Relaxed structures: ScInGaN3

Biaxial strain was applied to ScInGaN3 in the (100) plane. Positive strain is tensile. Indices refer to the conventional cell of the ordered crystal (Cm). The atoms and the rest of the lattice relaxed, so that the only stress is the imposed one.

ScInGaN3 (Cm), relaxed in PBEsol (Quantum ESPRESSO):
{"group": "Cm", "cell": {"a": 12.235, "b": 3.392, "c": 8.072, "beta": 103.5}, "sites": [["Ga", "2a", 0.1111, 0, 0.2277], ["Ga", "2a", 0.3911, 0, 0.2762], ["In", "2a", 0.0506, 0, 0.6026], ["In", "2a", 0.2237, 0.5, 0.9539], ["N", "2a", 0.0207, 0.5, 0.1636], ["N", "2a", 0.0693, 0.5, 0.7662], ["N", "2a", 0.182, 0, 0.4687], ["N", "2a", 0.2412, 0, 0.1174], ["N", "2a", 0.3523, 0.5, 0.8108], ["N", "2a", 0.3986, 0.5, 0.4074], ["Sc", "2a", 0.275, 0.5, 0.5483], ["Sc", "2a", 0.4444, 0, 0.8973]]}

ScInGaN3 (Cm), -1.6% biaxial strain in the (100) plane, relaxed in PBEsol (Quantum ESPRESSO):
{"group": "Cm", "cell": {"a": 12.393, "b": 3.338, "c": 7.943, "beta": 102.91}, "sites": [["Ga", "2a", 0.1113, 0, 0.2271], ["Ga", "2a", 0.3905, 0, 0.275], ["In", "2a", 0.0493, 0, 0.6006], ["In", "2a", 0.2234, 0.5, 0.9511], ["N", "2a", 0.0209, 0.5, 0.1643], ["N", "2a", 0.0702, 0.5, 0.7687], ["N", "2a", 0.1812, 0, 0.4694], ["N", "2a", 0.242, 0, 0.1191], ["N", "2a", 0.3525, 0.5, 0.8103], ["N", "2a", 0.3989, 0.5, 0.4087], ["Sc", "2a", 0.2748, 0.5, 0.5481], ["Sc", "2a", 0.445, 0, 0.8976]]}

ScInGaN3 (Cm), -0.8% biaxial strain in the (100) plane, relaxed in PBEsol (Quantum ESPRESSO):
{"group": "Cm", "cell": {"a": 12.312, "b": 3.365, "c": 8.007, "beta": 103.19}, "sites": [["Ga", "2a", 0.1112, 0, 0.2274], ["Ga", "2a", 0.3908, 0, 0.2756], ["In", "2a", 0.0499, 0, 0.6016], ["In", "2a", 0.2235, 0.5, 0.9525], ["N", "2a", 0.0208, 0.5, 0.1639], ["N", "2a", 0.0698, 0.5, 0.7674], ["N", "2a", 0.1816, 0, 0.469], ["N", "2a", 0.2417, 0, 0.1183], ["N", "2a", 0.3524, 0.5, 0.8105], ["N", "2a", 0.3988, 0.5, 0.408], ["Sc", "2a", 0.2749, 0.5, 0.5482], ["Sc", "2a", 0.4447, 0, 0.8975]]}

ScInGaN3 (Cm), +0.8% biaxial strain in the (100) plane, relaxed in PBEsol (Quantum ESPRESSO):
{"group": "Cm", "cell": {"a": 12.162, "b": 3.42, "c": 8.137, "beta": 103.86}, "sites": [["Ga", "2a", 0.1109, 0, 0.228], ["Ga", "2a", 0.3914, 0, 0.2768], ["In", "2a", 0.0513, 0, 0.6035], ["In", "2a", 0.2239, 0.5, 0.9551], ["N", "2a", 0.0206, 0.5, 0.1634], ["N", "2a", 0.0687, 0.5, 0.7649], ["N", "2a", 0.1825, 0, 0.4686], ["N", "2a", 0.2408, 0, 0.1166], ["N", "2a", 0.3521, 0.5, 0.8111], ["N", "2a", 0.3984, 0.5, 0.4067], ["Sc", "2a", 0.2753, 0.5, 0.5482], ["Sc", "2a", 0.4441, 0, 0.897]]}

ScInGaN3 (Cm), +1.6% biaxial strain in the (100) plane, relaxed in PBEsol (Quantum ESPRESSO):
{"group": "Cm", "cell": {"a": 12.091, "b": 3.447, "c": 8.201, "beta": 104.25}, "sites": [["Ga", "2a", 0.1108, 0, 0.2282], ["Ga", "2a", 0.3916, 0, 0.2772], ["In", "2a", 0.0522, 0, 0.6045], ["In", "2a", 0.2241, 0.5, 0.9563], ["N", "2a", 0.0205, 0.5, 0.1632], ["N", "2a", 0.068, 0.5, 0.7637], ["N", "2a", 0.183, 0, 0.4685], ["N", "2a", 0.2402, 0, 0.1158], ["N", "2a", 0.3519, 0.5, 0.8115], ["N", "2a", 0.3983, 0.5, 0.4061], ["Sc", "2a", 0.2756, 0.5, 0.5481], ["Sc", "2a", 0.4438, 0, 0.8968]]}

ScInGaN3 (Cm), +1.6% biaxial strain in the (100) plane, other dimensions held, relaxed in PBEsol (Quantum ESPRESSO):
{"group": "Cm", "cell": {"a": 12.246, "b": 3.447, "c": 8.201, "beta": 103.71}, "sites": [["Ga", "2a", 0.1112, 0, 0.2285], ["Ga", "2a", 0.3913, 0, 0.2766], ["In", "2a", 0.0513, 0, 0.6036], ["In", "2a", 0.2238, 0.5, 0.9551], ["N", "2a", 0.0205, 0.5, 0.163], ["N", "2a", 0.0688, 0.5, 0.7649], ["N", "2a", 0.1826, 0, 0.4686], ["N", "2a", 0.2409, 0, 0.1165], ["N", "2a", 0.3522, 0.5, 0.8111], ["N", "2a", 0.3984, 0.5, 0.4073], ["Sc", "2a", 0.2751, 0.5, 0.5482], ["Sc", "2a", 0.444, 0, 0.8966]]}
